Relaxed structures: GaAlBN3

In GaAlBN3, every Al atom was replaced by Sc or In. Each began in the structure of GaAlBN3, and the atoms and the lattice relaxed within its symmetry.

GaScBN3 (Amm2), held on the lattice of GaAlBN3, relaxed in rVV10:
{"group": "Amm2", "cell": {"a": 6.455, "b": 2.908, "c": 15.754}, "sites": [["B", "2a", 0, 0, 0.337], ["B", "2b", 0.5, 0, 0.7768], ["Ga", "2a", 0, 0, 0.6878], ["Ga", "2b", 0.5, 0, 0.4261], ["N", "2a", 0, 0, 0.1232], ["N", "2a", 0, 0, 0.4249], ["N", "2a", 0, 0, 0.8], ["N", "2b", 0.5, 0, 0.2389], ["N", "2b", 0.5, 0, 0.5383], ["N", "2b", 0.5, 0, 0.8646], ["Sc", "2a", 0, 0, 0.0002], ["Sc", "2b", 0.5, 0, 0.1155]]}
